Relaxed structures: HfRh3

In HfRh3, one Hf atom in 8 was replaced by Sc, Ti or Zr. All runs used one cell of 32 atoms, in which the atoms and the lattice relaxed.

Sc substituting for Hf in HfRh3 (Pm-3m), 1 in 8, relaxed in r2SCAN (VASP):
{"group": "Pm-3m", "cell": {"a": 7.825}, "sites": [["Hf", "1b", 0.5, 0.5, 0.5], ["Hf", "3c", 0, 0.5, 0.5], ["Hf", "3d", 0, 0, 0.5], ["Rh", "12i", 0, 0.2506, 0.2506], ["Rh", "12j", 0.2501, 0.2501, 0.5], ["Sc", "1a", 0, 0, 0]]}

Sc substituting for Hf in HfRh3 (Pm-3m), 1 in 8, relaxed in PBE (VASP):
{"group": "Pm-3m", "cell": {"a": 7.878}, "sites": [["Hf", "1b", 0.5, 0.5, 0.5], ["Hf", "3c", 0, 0.5, 0.5], ["Hf", "3d", 0, 0, 0.5], ["Rh", "12i", 0, 0.2505, 0.2505], ["Rh", "12j", 0.25, 0.25, 0.5], ["Sc", "1a", 0, 0, 0]]}
